Orthorhombic BaGd2Ta2O9 from first principles

The starting structure is that of SrBi2Ta2O9 (Aea2), with Bi replaced by Gd, and Sr replaced by Ba.

VASP relaxed the atoms and the lattice in PBE+U, with PBE PAW potentials (O, Ba_sv_GW, Gd, Ta_pv), a 520 eV cutoff, Gaussian smearing of 0.05 eV, U = 6 eV on Gd f and 4×4×4 k-points along the computed cell's own vectors. The spins are collinear and spin–orbit coupling is left out, so no moment has an orbital part. An atom's moment is the part within a sphere round it, so the atoms' moments needn't add up to the cell's. In a test, a search of spin orders like the one below ended with antiparallel spins for three in four known antiferromagnets, and with parallel ones for seven in eight ferromagnets.

Computing times, on virtual CPUs of a shared server
Method | k-points | Work | Runs | Total CPU time
PBE+U (VASP) | 4×4×4 | 1 cell of 28 atoms, relaxed | 5 | 12 h
A total includes any relaxation, mostly from another method's geometry, and further runs for band edges, spin states, other properties or references, whose cells and meshes can differ.

The PBE+U formation energy is against the pure elements, each relaxed by the same method. It includes the fitted corrections of Wang et al. (2021) that the Materials Project uses: −0.687 eV for each O. In a test on known compounds, such values lay typically 0.05 eV per atom from measured enthalpies, and over 0.18 in one case of ten. It doesn't show whether the crystal is stable against other compounds.

Net spin moment of the 28-atom cell: PBE+U gives 0.00 μB
Formation energy: PBE+U gives −3.568 eV/atom
Volume: PBE+U gives 14.53 Å³ per atom

In PBE+U the state given has antiparallel spins that cancel, and a gap at the computed k-points. Its spins started with sizes of 7 μB on Gd. The crystal was first relaxed from a start with parallel spins, and two other patterns of signs were then tried at that geometry. The lower lay 2 meV per atom of Gd below the first state, so it was relaxed in its turn and is the one given. The first had parallel spins, with a net moment of 28.00 μB for this cell. So small a difference leaves the true order open. The relaxation kept the symmetry of the atoms and their starting spins. Any distortions of under 0.02 Å were then averaged out.

The crystal is orthorhombic (Aea2). Its 28-atom cell in extended XYZ format, in Å:
28
Lattice="-5.6106 0 0 0 0 -5.6767 0 -12.7772 -2.8383" pbc="T T T"
O -3.328 -4.016 -5.432
O -4.236 -6.623 -1.895
O -1.375 -6.154 -4.734
O -5.088 -4.016 -2.594
O 0 0 -2.629
O -2.805 0 -5.467
O -4.246 -10.577 -4.015
O -1.365 -2.2 -1.177
O -1.382 -10.918 -6.905
O -1.43 -6.154 -1.895
O -1.423 -10.918 -4.067
O -1.441 -2.2 -4.015
O -4.187 -1.859 -1.228
O -4.17 -10.577 -6.854
O -0.523 -8.761 -5.432
O -4.229 -1.859 -4.067
O -2.283 -8.761 -2.594
O -4.18 -6.623 -4.734
Ba 0 0 -5.497
Ba -2.805 0 -2.658
Gd -0.21 -7.498 -3.384
Gd -5.4 -5.279 -6.222
Gd -3.015 -5.279 -3.384
Gd -2.595 -7.498 -6.222
Ta -2.76 -10.585 -2.671
Ta -2.851 -2.193 -5.509
Ta -0.045 -10.585 -5.509
Ta -5.565 -2.193 -2.671

Spin moments in μB, in the same order of atoms:
PBE+U: 0.01 0.00 0.00 0.01 0.00 0.00 0.00 0.00 0.00 0.00 0.00 0.00 0.00 0.00 −0.01 0.00 −0.01 0.00 0.00 0.00 6.84 −6.84 −6.84 6.84 0.00 0.00 0.00 0.00